Relaxed structures: Ba2AgZn3In4

In Ba2AgZn3In4, one In atom in 12 (site 2 of 3) was replaced by Al, Ga or Cd. All runs used one cell of 30 atoms, in which the atoms and the lattice relaxed.

Ba2AgZn3In4 (C222), relaxed in PBEsol:
{"group": "C222", "cell": {"a": 6.662, "b": 6.678, "c": 11.237}, "sites": [["Ag", "2a", 0, 0, 0], ["Ba", "4k", 0.25, 0.25, 0.7544], ["In", "2c", 0, 0.5, 0.5], ["In", "2d", 0, 0, 0.5], ["In", "4k", 0.25, 0.25, 0.1266], ["Zn", "2b", 0, 0.5, 0], ["Zn", "4k", 0.25, 0.25, 0.3663]]}

Ba2AgZn3In4 (C222), relaxed in r2SCAN:
{"group": "C222", "cell": {"a": 6.728, "b": 6.74, "c": 11.428}, "sites": [["Ag", "2a", 0, 0, 0], ["Ba", "4k", 0.25, 0.25, 0.7542], ["In", "2c", 0, 0.5, 0.5], ["In", "2d", 0, 0, 0.5], ["In", "4k", 0.25, 0.25, 0.1257], ["Zn", "2b", 0, 0.5, 0], ["Zn", "4k", 0.25, 0.25, 0.3661]]}

Ba2AgZn3In4 (C222), relaxed in HISS:
{"group": "C222", "cell": {"a": 6.669, "b": 6.674, "c": 11.748}, "sites": [["Ag", "2a", 0, 0, 0], ["Ba", "4k", 0.25, 0.25, 0.2472], ["In", "2c", 0, 0.5, 0.5], ["In", "2d", 0, 0, 0.5], ["In", "4k", 0.25, 0.25, 0.8726], ["Zn", "2b", 0, 0.5, 0], ["Zn", "4k", 0.25, 0.25, 0.6366]]}

Ba2AgZn3In4 (C222), relaxed in HSE06:
{"group": "C222", "cell": {"a": 6.694, "b": 6.696, "c": 11.783}, "sites": [["Ag", "2a", 0, 0, 0], ["Ba", "4k", 0.25, 0.25, 0.2467], ["In", "2c", 0, 0.5, 0.5], ["In", "2d", 0, 0, 0.5], ["In", "4k", 0.25, 0.25, 0.8728], ["Zn", "2b", 0, 0.5, 0], ["Zn", "4k", 0.25, 0.25, 0.6369]]}

Al substituting for In (site 2 of 3) in Ba2AgZn3In4 (C222), 1 in 12, relaxed in PBEsol:
{"group": "C222", "cell": {"a": 6.608, "b": 19.866, "c": 11.304}, "sites": [["Ag", "2a", 0, 0, 0], ["Ag", "4g", 0, 0.3339, 0], ["Al", "2d", 0, 0, 0.5], ["Ba", "4k", 0.25, 0.25, 0.2471], ["Ba", "8l", 0.2496, 0.4168, 0.7527], ["In", "2c", 0, 0.5, 0.5], ["In", "4h", 0, 0.1654, 0.5], ["In", "4h", 0, 0.3347, 0.5], ["In", "4k", 0.25, 0.25, 0.8726], ["In", "8l", 0.2498, 0.0831, 0.1288], ["Zn", "2b", 0, 0.5, 0], ["Zn", "4g", 0, 0.1662, 0], ["Zn", "4k", 0.25, 0.25, 0.6336], ["Zn", "8l", 0.2398, 0.0794, 0.3685]]}

Al substituting for In (site 2 of 3) in Ba2AgZn3In4 (C222), 1 in 12, relaxed in r2SCAN:
{"group": "C222", "cell": {"a": 6.687, "b": 20.102, "c": 11.446}, "sites": [["Ag", "2a", 0, 0, 0], ["Ag", "4g", 0, 0.334, 0], ["Al", "2d", 0, 0, 0.5], ["Ba", "4k", 0.25, 0.25, 0.2471], ["Ba", "8l", 0.2495, 0.4168, 0.7526], ["In", "2c", 0, 0.5, 0.5], ["In", "4h", 0, 0.1653, 0.5], ["In", "4h", 0, 0.3347, 0.5], ["In", "4k", 0.25, 0.25, 0.8738], ["In", "8l", 0.2495, 0.0831, 0.1277], ["Zn", "2b", 0, 0.5, 0], ["Zn", "4g", 0, 0.1662, 0], ["Zn", "4k", 0.25, 0.25, 0.6333], ["Zn", "8l", 0.2395, 0.0793, 0.3692]]}

Al substituting for In (site 2 of 3) in Ba2AgZn3In4 (C222), 1 in 12, relaxed in HISS:
{"group": "C222", "cell": {"a": 6.64, "b": 19.934, "c": 11.734}, "sites": [["Ag", "2a", 0, 0, 0], ["Ag", "4g", 0, 0.3347, 0], ["Al", "2d", 0, 0, 0.5], ["Ba", "4k", 0.25, 0.25, 0.2477], ["Ba", "8l", 0.2492, 0.4167, 0.7508], ["In", "2c", 0, 0.5, 0.5], ["In", "4h", 0, 0.1654, 0.5], ["In", "4h", 0, 0.334, 0.5], ["In", "4k", 0.25, 0.25, 0.8734], ["In", "8l", 0.2493, 0.0828, 0.1296], ["Zn", "2b", 0, 0.5, 0], ["Zn", "4g", 0, 0.1655, 0], ["Zn", "4k", 0.25, 0.25, 0.6363], ["Zn", "8l", 0.2408, 0.0799, 0.3668]]}

Al substituting for In (site 2 of 3) in Ba2AgZn3In4 (C222), 1 in 12, relaxed in HSE06:
{"group": "C222", "cell": {"a": 6.662, "b": 19.988, "c": 11.772}, "sites": [["Ag", "2a", 0, 0, 0], ["Ag", "4g", 0, 0.3352, 0], ["Al", "2d", 0, 0, 0.5], ["Ba", "4k", 0.25, 0.25, 0.2469], ["Ba", "8l", 0.2491, 0.4167, 0.7508], ["In", "2c", 0, 0.5, 0.5], ["In", "4h", 0, 0.1657, 0.5], ["In", "4h", 0, 0.3339, 0.5], ["In", "4k", 0.25, 0.25, 0.8743], ["In", "8l", 0.2491, 0.0825, 0.1299], ["Zn", "2b", 0, 0.5, 0], ["Zn", "4g", 0, 0.165, 0], ["Zn", "4k", 0.25, 0.25, 0.6372], ["Zn", "8l", 0.2402, 0.0797, 0.3669]]}

Ga substituting for In (site 2 of 3) in Ba2AgZn3In4 (C222), 1 in 12, relaxed in PBEsol:
{"group": "C222", "cell": {"a": 6.655, "b": 20.07, "c": 11.12}, "sites": [["Ag", "2a", 0, 0, 0], ["Ag", "4g", 0, 0.3399, 0], ["Ba", "4k", 0.25, 0.25, 0.2397], ["Ba", "8l", 0.2494, 0.0836, 0.748], ["Ga", "2d", 0, 0, 0.5], ["In", "2c", 0, 0.5, 0.5], ["In", "4h", 0, 0.1695, 0.5], ["In", "4h", 0, 0.332, 0.5], ["In", "4k", 0.25, 0.25, 0.8837], ["In", "8l", 0.2484, 0.0803, 0.1333], ["Zn", "2b", 0, 0.5, 0], ["Zn", "4g", 0, 0.1602, 0], ["Zn", "4k", 0.25, 0.25, 0.6396], ["Zn", "8l", 0.2377, 0.0803, 0.3752]]}

Ga substituting for In (site 2 of 3) in Ba2AgZn3In4 (C222), 1 in 12, relaxed in r2SCAN:
{"group": "C222", "cell": {"a": 6.739, "b": 20.307, "c": 11.265}, "sites": [["Ag", "2a", 0, 0, 0], ["Ag", "4g", 0, 0.3386, 0], ["Ba", "4k", 0.25, 0.25, 0.2416], ["Ba", "8l", 0.2495, 0.0833, 0.7488], ["Ga", "2d", 0, 0, 0.5], ["In", "2c", 0, 0.5, 0.5], ["In", "4h", 0, 0.1687, 0.5], ["In", "4h", 0, 0.3325, 0.5], ["In", "4k", 0.25, 0.25, 0.882], ["In", "8l", 0.2479, 0.0811, 0.1309], ["Zn", "2b", 0, 0.5, 0], ["Zn", "4g", 0, 0.162, 0], ["Zn", "4k", 0.25, 0.25, 0.6372], ["Zn", "8l", 0.2378, 0.0799, 0.3748]]}

Ga substituting for In (site 2 of 3) in Ba2AgZn3In4 (C222), 1 in 12, relaxed in HISS:
{"group": "C222", "cell": {"a": 6.743, "b": 20.362, "c": 11.346}, "sites": [["Ag", "2a", 0, 0, 0], ["Ag", "4g", 0, 0.3412, 0], ["Ba", "4k", 0.25, 0.25, 0.2397], ["Ba", "8l", 0.2499, 0.0834, 0.7464], ["Ga", "2d", 0, 0, 0.5], ["In", "2c", 0, 0.5, 0.5], ["In", "4h", 0, 0.17, 0.5], ["In", "4h", 0, 0.3312, 0.5], ["In", "4k", 0.25, 0.25, 0.8862], ["In", "8l", 0.2465, 0.0798, 0.133], ["Zn", "2b", 0, 0.5, 0], ["Zn", "4g", 0, 0.1596, 0], ["Zn", "4k", 0.25, 0.25, 0.6409], ["Zn", "8l", 0.2384, 0.0806, 0.3748]]}

Ga substituting for In (site 2 of 3) in Ba2AgZn3In4 (C222), 1 in 12, relaxed in HSE06:
{"group": "C222", "cell": {"a": 6.769, "b": 20.444, "c": 11.378}, "sites": [["Ag", "2a", 0, 0, 0], ["Ag", "4g", 0, 0.3402, 0], ["Ba", "4k", 0.25, 0.25, 0.2402], ["Ba", "8l", 0.2498, 0.0834, 0.7476], ["Ga", "2d", 0, 0, 0.5], ["In", "2c", 0, 0.5, 0.5], ["In", "4h", 0, 0.1694, 0.5], ["In", "4h", 0, 0.3317, 0.5], ["In", "4k", 0.25, 0.25, 0.8847], ["In", "8l", 0.2469, 0.0803, 0.1324], ["Zn", "2b", 0, 0.5, 0], ["Zn", "4g", 0, 0.1605, 0], ["Zn", "4k", 0.25, 0.25, 0.64], ["Zn", "8l", 0.2386, 0.0804, 0.3745]]}

Cd substituting for In (site 2 of 3) in Ba2AgZn3In4 (C222), 1 in 12, relaxed in PBEsol:
{"group": "C222", "cell": {"a": 6.647, "b": 20.008, "c": 11.242}, "sites": [["Ag", "2a", 0, 0, 0], ["Ag", "4g", 0, 0.3374, 0], ["Ba", "4k", 0.25, 0.25, 0.2412], ["Ba", "8l", 0.2491, 0.4161, 0.7524], ["Cd", "2d", 0, 0, 0.5], ["In", "2c", 0, 0.5, 0.5], ["In", "4h", 0, 0.1672, 0.5], ["In", "4h", 0, 0.3309, 0.5], ["In", "4k", 0.25, 0.25, 0.8797], ["In", "8l", 0.2483, 0.0815, 0.1304], ["Zn", "2b", 0, 0.5, 0], ["Zn", "4g", 0, 0.1628, 0], ["Zn", "4k", 0.25, 0.25, 0.6379], ["Zn", "8l", 0.249, 0.4158, 0.3692]]}

Cd substituting for In (site 2 of 3) in Ba2AgZn3In4 (C222), 1 in 12, relaxed in r2SCAN:
{"group": "C222", "cell": {"a": 6.733, "b": 20.257, "c": 11.374}, "sites": [["Ag", "2a", 0, 0, 0], ["Ag", "4g", 0, 0.3362, 0], ["Ba", "4k", 0.25, 0.25, 0.2429], ["Ba", "8l", 0.2492, 0.4163, 0.7529], ["Cd", "2d", 0, 0, 0.5], ["In", "2c", 0, 0.5, 0.5], ["In", "4h", 0, 0.1665, 0.5], ["In", "4h", 0, 0.3313, 0.5], ["In", "4k", 0.25, 0.25, 0.8788], ["In", "8l", 0.2485, 0.082, 0.1281], ["Zn", "2b", 0, 0.5, 0], ["Zn", "4g", 0, 0.1642, 0], ["Zn", "4k", 0.25, 0.25, 0.6358], ["Zn", "8l", 0.2483, 0.4157, 0.3688]]}

Cd substituting for In (site 2 of 3) in Ba2AgZn3In4 (C222), 1 in 12, relaxed in HISS:
{"group": "C222", "cell": {"a": 6.742, "b": 20.271, "c": 11.48}, "sites": [["Ag", "2a", 0, 0, 0], ["Ag", "4g", 0, 0.3381, 0], ["Ba", "4k", 0.25, 0.25, 0.2419], ["Ba", "8l", 0.2483, 0.416, 0.7518], ["Cd", "2d", 0, 0, 0.5], ["In", "2c", 0, 0.5, 0.5], ["In", "4h", 0, 0.1672, 0.5], ["In", "4h", 0, 0.3302, 0.5], ["In", "4k", 0.25, 0.25, 0.8813], ["In", "8l", 0.2471, 0.0812, 0.1302], ["Zn", "2b", 0, 0.5, 0], ["Zn", "4g", 0, 0.1625, 0], ["Zn", "4k", 0.25, 0.25, 0.6387], ["Zn", "8l", 0.2467, 0.4149, 0.3685]]}

Cd substituting for In (site 2 of 3) in Ba2AgZn3In4 (C222), 1 in 12, relaxed in HSE06:
{"group": "C222", "cell": {"a": 6.763, "b": 20.318, "c": 11.529}, "sites": [["Ag", "2a", 0, 0, 0], ["Ag", "4g", 0, 0.3367, 0], ["Ba", "4k", 0.25, 0.25, 0.2428], ["Ba", "8l", 0.2486, 0.4162, 0.7528], ["Cd", "2d", 0, 0, 0.5], ["In", "2c", 0, 0.5, 0.5], ["In", "4h", 0, 0.1667, 0.5], ["In", "4h", 0, 0.3309, 0.5], ["In", "4k", 0.25, 0.25, 0.8791], ["In", "8l", 0.2479, 0.0818, 0.1289], ["Zn", "2b", 0, 0.5, 0], ["Zn", "4g", 0, 0.1637, 0], ["Zn", "4k", 0.25, 0.25, 0.6377], ["Zn", "8l", 0.2473, 0.4153, 0.3675]]}
